Relaxed structures: PbCd5Se6

Biaxial strain was applied to PbCd5Se6 in the (0001) plane. Positive strain is tensile. Indices refer to the conventional cell of the ordered crystal (P3m1). The atoms and the rest of the lattice relaxed, so that the only stress is the imposed one.

PbCd5Se6 (P3m1), -1.2% biaxial strain in the (0001) plane, relaxed in PBE (VASP):
{"group": "P3m1", "cell": {"a": 4.357, "c": 22.613}, "sites": [["Cd", "1b", "1/3", "2/3", 0.6749], ["Cd", "1b", "1/3", "2/3", 0.9934], ["Cd", "1c", "2/3", "1/3", 0.1523], ["Cd", "1c", "2/3", "1/3", 0.5162], ["Cd", "1c", "2/3", "1/3", 0.8341], ["Pb", "1b", "1/3", "2/3", 0.3363], ["Se", "1b", "1/3", "2/3", 0.1133], ["Se", "1b", "1/3", "2/3", 0.4748], ["Se", "1b", "1/3", "2/3", 0.7947], ["Se", "1c", "2/3", "1/3", 0.2722], ["Se", "1c", "2/3", "1/3", 0.6357], ["Se", "1c", "2/3", "1/3", 0.954]]}

PbCd5Se6 (P3m1), +1.2% biaxial strain in the (0001) plane, relaxed in PBE (VASP):
{"group": "P3m1", "cell": {"a": 4.463, "c": 22.145}, "sites": [["Cd", "1b", "1/3", "2/3", 0.6734], ["Cd", "1b", "1/3", "2/3", 0.992], ["Cd", "1c", "2/3", "1/3", 0.1508], ["Cd", "1c", "2/3", "1/3", 0.5149], ["Cd", "1c", "2/3", "1/3", 0.8327], ["Pb", "1b", "1/3", "2/3", 0.3351], ["Se", "1b", "1/3", "2/3", 0.1147], ["Se", "1b", "1/3", "2/3", 0.4762], ["Se", "1b", "1/3", "2/3", 0.796], ["Se", "1c", "2/3", "1/3", 0.2734], ["Se", "1c", "2/3", "1/3", 0.6371], ["Se", "1c", "2/3", "1/3", 0.9554]]}

PbCd5Se6 (P3m1), +2.4% biaxial strain in the (0001) plane, relaxed in PBE (VASP):
{"group": "P3m1", "cell": {"a": 4.516, "c": 21.907}, "sites": [["Cd", "1b", "1/3", "2/3", 0.6727], ["Cd", "1b", "1/3", "2/3", 0.9913], ["Cd", "1c", "2/3", "1/3", 0.1502], ["Cd", "1c", "2/3", "1/3", 0.5143], ["Cd", "1c", "2/3", "1/3", 0.832], ["Pb", "1b", "1/3", "2/3", 0.3345], ["Se", "1b", "1/3", "2/3", 0.1153], ["Se", "1b", "1/3", "2/3", 0.4768], ["Se", "1b", "1/3", "2/3", 0.7966], ["Se", "1c", "2/3", "1/3", 0.2741], ["Se", "1c", "2/3", "1/3", 0.6378], ["Se", "1c", "2/3", "1/3", 0.956]]}

PbCd5Se6 (P3m1), +2.4% biaxial strain in the (0001) plane, other dimensions held, relaxed in PBE (VASP):
{"group": "P3m1", "cell": {"a": 4.516, "c": 22.381}, "sites": [["Cd", "1b", "1/3", "2/3", 0.6735], ["Cd", "1b", "1/3", "2/3", 0.992], ["Cd", "1c", "2/3", "1/3", 0.1508], ["Cd", "1c", "2/3", "1/3", 0.515], ["Cd", "1c", "2/3", "1/3", 0.8328], ["Pb", "1b", "1/3", "2/3", 0.3343], ["Se", "1b", "1/3", "2/3", 0.1147], ["Se", "1b", "1/3", "2/3", 0.4763], ["Se", "1b", "1/3", "2/3", 0.7962], ["Se", "1c", "2/3", "1/3", 0.2735], ["Se", "1c", "2/3", "1/3", 0.6372], ["Se", "1c", "2/3", "1/3", 0.9555]]}
